Relaxed structures: MnCoAl2

One point defect at a time was put into MnCoAl2: Al vacancy; Co vacancy. The perfect cell has 32 atoms. Its lattice was held, and the atoms relaxed.

MnCoAl2 (Fm-3m), spin-polarized, relaxed in r2SCAN (VASP):
{"group": "Fm-3m", "cell": {"a": 5.891}, "sites": [["Al", "8c", 0.25, 0.25, 0.25], ["Co", "4b", 0, 0, 0.5], ["Mn", "4a", 0, 0, 0]]}

MnCoAl2 (Fm-3m), spin-polarized, relaxed in PBEsol (GPAW):
{"group": "Fm-3m", "cell": {"a": 5.746}, "sites": [["Al", "8c", 0.25, 0.25, 0.25], ["Co", "4b", 0, 0, 0.5], ["Mn", "4a", 0, 0, 0]]}

A neutral Al vacancy in MnCoAl2 (Fm-3m), 32-atom cell, spin-polarized, relaxed in r2SCAN (VASP):
{"group": "F-43m", "cell": {"a": 11.781}, "sites": [["Al", "4b", 0, 0, 0.5], ["Al", "4c", 0.25, 0.25, 0.25], ["Al", "4d", 0.25, 0.25, 0.75], ["Al", "24f", 0, 0, 0.2605], ["Al", "24g", 0.014, 0.25, 0.25], ["Co", "16e", 0.1218, 0.1218, 0.3782], ["Co", "16e", 0.1277, 0.1277, 0.8723], ["Mn", "16e", 0.0903, 0.0903, 0.0903], ["Mn", "16e", 0.1299, 0.1299, 0.6299]]}

A neutral Al vacancy in MnCoAl2 (Fm-3m), 32-atom cell, spin-polarized, relaxed in PBEsol (GPAW) (doubtful):
{"group": "F-43m", "cell": {"a": 11.492}, "sites": [["Al", "4b", 0, 0, 0.5], ["Al", "4c", 0.25, 0.25, 0.25], ["Al", "4d", 0.25, 0.25, 0.75], ["Al", "24f", 0, 0, 0.262], ["Al", "24g", 0.001, 0.25, 0.75], ["Co", "16e", 0.1193, 0.1193, 0.8807], ["Co", "16e", 0.1269, 0.1269, 0.3731], ["Mn", "16e", 0.1034, 0.1034, 0.1034], ["Mn", "16e", 0.1264, 0.1264, 0.6264]]}

A neutral Co vacancy in MnCoAl2 (Fm-3m), 32-atom cell, spin-polarized, relaxed in r2SCAN (VASP):
{"group": "Fm-3m", "cell": {"a": 11.781}, "sites": [["Al", "32f", 0.1248, 0.1248, 0.3752], ["Al", "32f", 0.1254, 0.1254, 0.1254], ["Co", "4a", 0, 0, 0], ["Co", "24d", 0, 0.25, 0.25], ["Mn", "8c", 0.25, 0.25, 0.25], ["Mn", "24e", 0, 0, 0.2472]]}

A neutral Co vacancy in MnCoAl2 (Fm-3m), 32-atom cell, spin-polarized, relaxed in PBEsol (GPAW):
{"group": "Fm-3m", "cell": {"a": 11.492}, "sites": [["Al", "32f", 0.1239, 0.1239, 0.3761], ["Al", "32f", 0.1252, 0.1252, 0.1252], ["Co", "4a", 0, 0, 0], ["Co", "24d", 0, 0.25, 0.25], ["Mn", "8c", 0.25, 0.25, 0.25], ["Mn", "24e", 0, 0, 0.2482]]}
